Relaxed structures: VAl

In VAl, every V atom was replaced by Ti, Nb or Ta. Each began in the structure of VAl, and the atoms and the lattice relaxed within its symmetry.

VAl (P21/m), relaxed in rev-vdW-DF2 (VASP):
{"group": "P2_1/m", "cell": {"a": 2.7, "b": 4.331, "c": 4.843, "beta": 94.62}, "sites": [["Al", "2e", 0.4783, 0.75, 0.1551], ["V", "2e", 0.0663, 0.25, 0.3618]]}

VAl (P21/m), relaxed in r2SCAN+rVV10+SOC (our DFT code):
{"group": "P2_1/m", "cell": {"a": 2.695, "b": 4.309, "c": 4.838, "beta": 94.72}, "sites": [["Al", "2e", 0.4777, 0.75, 0.1552], ["V", "2e", 0.0671, 0.25, 0.3612]]}

VAl (P21/m), relaxed in MS-B86bl (VASP):
{"group": "P2_1/m", "cell": {"a": 2.706, "b": 4.344, "c": 4.88, "beta": 94.56}, "sites": [["Al", "2e", 0.475, 0.75, 0.1552], ["V", "2e", 0.0642, 0.25, 0.3631]]}

TiAl (P21/m), relaxed in r2SCAN (our DFT code):
{"group": "P2_1/m", "cell": {"a": 2.855, "b": 4.611, "c": 4.868, "beta": 90.02}, "sites": [["Al", "2e", 0.5, 0.25, 0.1618], ["Ti", "2e", 0.0004, 0.75, 0.3366]]}

TiAl (started in P21/m), relaxed in PBEsol (our DFT code) (doubtful: it relaxed to a cell whose proportions differ from the given one's by over 8%):
{"group": "Pmma", "cell": {"a": 4.583, "b": 2.836, "c": 4.853}, "sites": [["Al", "2f", 0.25, 0.5, 0.161], ["Ti", "2e", 0.25, 0, 0.6597]]}

TiAl (P21/m), relaxed in rev-vdW-DF2 (VASP):
{"group": "P2_1/m", "cell": {"a": 2.846, "b": 4.607, "c": 4.875, "beta": 90.01}, "sites": [["Al", "2e", 0.5, 0.25, 0.8393], ["Ti", "2e", 0.0006, 0.25, 0.3411]]}

TiAl (started in P21/m), relaxed in r2SCAN+rVV10+SOC (our DFT code):
{"group": "Pmma", "cell": {"a": 4.602, "b": 2.85, "c": 4.861}, "sites": [["Al", "2e", 0.25, 0, 0.1618], ["Ti", "2f", 0.25, 0.5, 0.6634]]}

TiAl (P21/m), relaxed in MS-B86bl (VASP):
{"group": "P2_1/m", "cell": {"a": 2.87, "b": 4.643, "c": 4.89, "beta": 90.02}, "sites": [["Al", "2e", 0.4999, 0.25, 0.1633], ["Ti", "2e", 0.0004, 0.75, 0.3366]]}

NbAl (P21/m), relaxed in rev-vdW-DF2 (VASP):
{"group": "P2_1/m", "cell": {"a": 2.899, "b": 4.574, "c": 5.089, "beta": 96.2}, "sites": [["Al", "2e", 0.4949, 0.75, 0.1506], ["Nb", "2e", 0.0822, 0.25, 0.3477]]}

NbAl (P21/m), relaxed in r2SCAN+rVV10+SOC (our DFT code):
{"group": "P2_1/m", "cell": {"a": 2.902, "b": 4.542, "c": 5.076, "beta": 96.29}, "sites": [["Al", "2e", 0.4956, 0.75, 0.1512], ["Nb", "2e", 0.0823, 0.25, 0.3463]]}

NbAl (P21/m), relaxed in MS-B86bl (VASP):
{"group": "P2_1/m", "cell": {"a": 2.894, "b": 4.573, "c": 5.095, "beta": 96.04}, "sites": [["Al", "2e", 0.493, 0.75, 0.1509], ["Nb", "2e", 0.0815, 0.25, 0.3492]]}

TaAl (P21/m), relaxed in rev-vdW-DF2 (VASP):
{"group": "P2_1/m", "cell": {"a": 2.872, "b": 4.554, "c": 5.122, "beta": 97.08}, "sites": [["Al", "2e", 0.4977, 0.25, 0.8517], ["Ta", "2e", 0.0879, 0.25, 0.3485]]}

TaAl (P21/m), relaxed in r2SCAN+rVV10+SOC (our DFT code):
{"group": "P2_1/m", "cell": {"a": 2.884, "b": 4.457, "c": 5.179, "beta": 98.8}, "sites": [["Al", "2e", 0.4867, 0.25, 0.8538], ["Ta", "2e", 0.1001, 0.25, 0.3468]]}

TaAl (P21/m), relaxed in MS-B86bl (VASP):
{"group": "P2_1/m", "cell": {"a": 2.861, "b": 4.565, "c": 5.114, "beta": 96.66}, "sites": [["Al", "2e", 0.4975, 0.75, 0.1488], ["Ta", "2e", 0.0856, 0.25, 0.3504]]}

NbAl (P21/m), held on the lattice of VAl, relaxed in r2SCAN (our DFT code):
{"group": "P2_1/m", "cell": {"a": 2.7, "b": 4.315, "c": 4.847, "beta": 94.7}, "sites": [["Al", "2e", 0.4916, 0.75, 0.1489], ["Nb", "2e", 0.0796, 0.25, 0.3446]]}

NbAl (P21/m), held on the lattice of VAl, relaxed in PBEsol (our DFT code):
{"group": "P2_1/m", "cell": {"a": 2.684, "b": 4.31, "c": 4.821, "beta": 94.72}, "sites": [["Al", "2e", 0.4904, 0.75, 0.1485], ["Nb", "2e", 0.079, 0.25, 0.3459]]}

NbAl (P21/m), held on the lattice of VAl, relaxed in rev-vdW-DF2 (VASP):
{"group": "P2_1/m", "cell": {"a": 2.7, "b": 4.331, "c": 4.843, "beta": 94.62}, "sites": [["Al", "2e", 0.492, 0.75, 0.1487], ["Nb", "2e", 0.0795, 0.25, 0.3446]]}

NbAl (P21/m), held on the lattice of VAl, relaxed in r2SCAN+rVV10+SOC (our DFT code):
{"group": "P2_1/m", "cell": {"a": 2.695, "b": 4.309, "c": 4.837, "beta": 94.72}, "sites": [["Al", "2e", 0.4913, 0.75, 0.1488], ["Nb", "2e", 0.0797, 0.25, 0.3445]]}

NbAl (P21/m), held on the lattice of VAl, relaxed in MS-B86bl (VASP):
{"group": "P2_1/m", "cell": {"a": 2.705, "b": 4.344, "c": 4.882, "beta": 94.56}, "sites": [["Al", "2e", 0.4907, 0.75, 0.1483], ["Nb", "2e", 0.0797, 0.25, 0.3474]]}
